Relaxed structures: Zr4Co7Ge6

Biaxial strain was applied to Zr4Co7Ge6 in the (001) plane. Positive strain is tensile. Indices refer to the conventional cell of the ordered crystal (Im-3m). The atoms and the rest of the lattice relaxed, so that the only stress is the imposed one.

Zr4Co7Ge6 (Im-3m), -1.6% biaxial strain in the (001) plane, relaxed in PBEsol (Quantum ESPRESSO):
{"group": "I4/mmm", "cell": {"a": 7.656, "c": 7.883}, "sites": [["Co", "2a", 0, 0, 0], ["Co", "4d", 0, 0.5, 0.25], ["Co", "8j", 0, 0.2498, 0.5], ["Ge", "4e", 0, 0, 0.3193], ["Ge", "8i", 0, 0.3174, 0], ["Zr", "8f", 0.25, 0.25, 0.25]]}

Zr4Co7Ge6 (Im-3m), -0.8% biaxial strain in the (001) plane, relaxed in PBEsol (Quantum ESPRESSO):
{"group": "I4/mmm", "cell": {"a": 7.718, "c": 7.831}, "sites": [["Co", "2a", 0, 0, 0], ["Co", "4d", 0, 0.5, 0.25], ["Co", "8j", 0, 0.2499, 0.5], ["Ge", "4e", 0, 0, 0.3189], ["Ge", "8i", 0, 0.3179, 0], ["Zr", "8f", 0.25, 0.25, 0.25]]}

Zr4Co7Ge6 (Im-3m), +0.8% biaxial strain in the (001) plane, relaxed in PBEsol (Quantum ESPRESSO):
{"group": "I4/mmm", "cell": {"a": 7.842, "c": 7.732}, "sites": [["Co", "2a", 0, 0, 0], ["Co", "4d", 0, 0.5, 0.25], ["Co", "8j", 0, 0.2501, 0.5], ["Ge", "4e", 0, 0, 0.3184], ["Ge", "8i", 0, 0.3193, 0], ["Zr", "8f", 0.25, 0.25, 0.25]]}

Zr4Co7Ge6 (Im-3m), +1.6% biaxial strain in the (001) plane, relaxed in PBEsol (Quantum ESPRESSO):
{"group": "I4/mmm", "cell": {"a": 7.905, "c": 7.685}, "sites": [["Co", "2a", 0, 0, 0], ["Co", "4d", 0, 0.5, 0.25], ["Co", "8j", 0, 0.2501, 0.5], ["Ge", "4e", 0, 0, 0.3182], ["Ge", "8i", 0, 0.3199, 0], ["Zr", "8f", 0.25, 0.25, 0.25]]}

Zr4Co7Ge6 (Im-3m), +1.6% biaxial strain in the (001) plane, other dimensions held, relaxed in PBEsol (Quantum ESPRESSO):
{"group": "I4/mmm", "cell": {"a": 7.905, "c": 7.78}, "sites": [["Co", "2a", 0, 0, 0], ["Co", "4d", 0, 0.5, 0.25], ["Co", "8j", 0, 0.25, 0.5], ["Ge", "4e", 0, 0, 0.319], ["Ge", "8i", 0, 0.3202, 0], ["Zr", "8f", 0.25, 0.25, 0.25]]}
